Computed properties of VHf3NbC5 (Imm2)

The starting structure is that of HfC (Fm-3m), with 1/5 of the Hf replaced by Nb and 1/5 of the Hf replaced by V in one ordered arrangement.

How was it computed?
r2SCAN: meta-GGA DFT (our DFT code), gave the structure
PBEsol: plane-wave DFT (our DFT code), relaxed for itself
PET-MAD-S 1.6: machine-learned potential, relaxed for itself

Computing times, on virtual CPUs of a shared AMD EPYC server
Method | k-points | One run
r2SCAN (our DFT code) | 9×9×9 | 2.9 min on 1 CPU
r2SCAN (VASP) | 9×9×9 | not given
PBEsol (our DFT code) | 9×9×9 | 1.7 min on 1 CPU
MGGAC (VASP) | 9×9×9 | not given
r2SCAN+SOC (our DFT code) | 9×9×9 | 2.9 min on 6 CPUs
HSE06 (our DFT code) | 9×9×9 | 79 s on 16 CPUs
PET-MAD-S 1.6 | n/a | under 1 s on 1 CPU
PBEsol+DMFT (w2dynamics) | 12×12×12 | not given
One run is the wall time to compute the 10-atom cell from scratch, at fixed geometry with those k-points, plus any analysis of its bands, orbitals and charges, which differs between methods. DMFT's k-points and times are for primitive cells, which can have fewer atoms, and one run covers its bands and all the iterations of its loop.

The formation energy's elemental references include diamond-cubic C. The density of states is a broadened average over interpolated bands, and can be 20% or more from the value at the Fermi level itself.

Where are the atoms?
The crystal is orthorhombic (Imm2). Its primitive cell in POSCAR format:
VHf3NbC5
1.0
-3.2006 0 0
0 4.5258 0
1.6003 -2.2629 -7.9714
C V Nb Hf
5 1 1 3
Direct
0.8055 0.3055 0.611
0.198 0.698 0.396
0.5995 0.0995 0.199
0.996 0.496 0.9919
0.4002 0.9002 0.8004
0.4022 0.4022 0.8044
0.5963 0.5963 0.1927
0.998 0.998 0.9961
0.8019 0.8019 0.6038
0.2024 0.2024 0.4048

What is known of its stability?
At 0 K, PBEsol finds no imaginary vibration at the zone centre.

What does the calculation predict?
Property | r2SCAN | PBEsol | PET-MAD-S 1.6
Formation energy (eV/atom) | −0.870 | −0.766 | −0.887
Volume per atom (Å³) | 11.55 | 11.30 | 11.50
Bulk modulus (GPa) | n/a | 270 | 245
Density of states at E_F (states/eV per atom) | 0.29 | 0.32 | n/a
Shear modulus (GPa) | n/a | 198 | 166
Debye temperature from elasticity (K) | n/a | 626 | 576

It has no band gap in r2SCAN. It has none in HSE06 either. Dynamical mean-field theory (PBEsol+DMFT in w2dynamics; U = 3 eV and J = 0.48 eV on Nb d; U = 4.9 eV and J = 0.64 eV on V d) describes the paramagnet at 600 K. Such results depend on U and J. The paramagnet is a Fermi liquid. It has a mass enhancement of 1.1 and no large unscreened d moment.